Relaxed structures: RuNiSi2

Biaxial strain was applied to RuNiSi2 in the (001) plane. Positive strain is tensile. The atoms and the rest of the lattice relaxed, so that the only stress is the imposed one.

RuNiSi2 (P21), -1.2% biaxial strain in the (001) plane, relaxed in PBEsol (VASP):
{"group": "P2_1", "cell": {"a": 4.505, "b": 4.547, "c": 4.613, "beta": 90.12}, "sites": [["Ni", "2a", 0.101, 0.6483, 0.1445], ["Ru", "2a", 0.3802, 0.8537, 0.6537], ["Si", "2a", 0.1001, 0.1545, 0.3299], ["Si", "2a", 0.4064, 0.3435, 0.8475]]}

RuNiSi2 (P21), -2.4% biaxial strain in the (001) plane, relaxed in PBEsol (VASP):
{"group": "P2_1", "cell": {"a": 4.45, "b": 4.492, "c": 4.672, "beta": 90.27}, "sites": [["Ni", "2a", 0.1016, 0.6493, 0.1432], ["Ru", "2a", 0.3812, 0.8534, 0.6548], ["Si", "2a", 0.1009, 0.153, 0.3291], ["Si", "2a", 0.4059, 0.3443, 0.848]]}

RuNiSi2 (P21), -3.6% biaxial strain in the (001) plane, relaxed in PBEsol (VASP):
{"group": "P2_1", "cell": {"a": 4.395, "b": 4.436, "c": 4.737, "beta": 90.43}, "sites": [["Ni", "2a", 0.102, 0.6499, 0.1411], ["Ru", "2a", 0.3822, 0.8536, 0.6558], ["Si", "2a", 0.1015, 0.1512, 0.3287], ["Si", "2a", 0.4056, 0.3453, 0.8488]]}

RuNiSi2 (P21), -3.6% biaxial strain in the (001) plane, other dimensions held, relaxed in PBEsol (VASP):
{"group": "P2_1", "cell": {"a": 4.395, "b": 4.436, "c": 4.56, "beta": 90.03}, "sites": [["Ni", "2a", 0.1003, 0.8496, 0.8528], ["Ru", "2a", 0.3826, 0.6473, 0.3449], ["Si", "2a", 0.1, 0.348, 0.6706], ["Si", "2a", 0.4041, 0.1552, 0.1511]]}
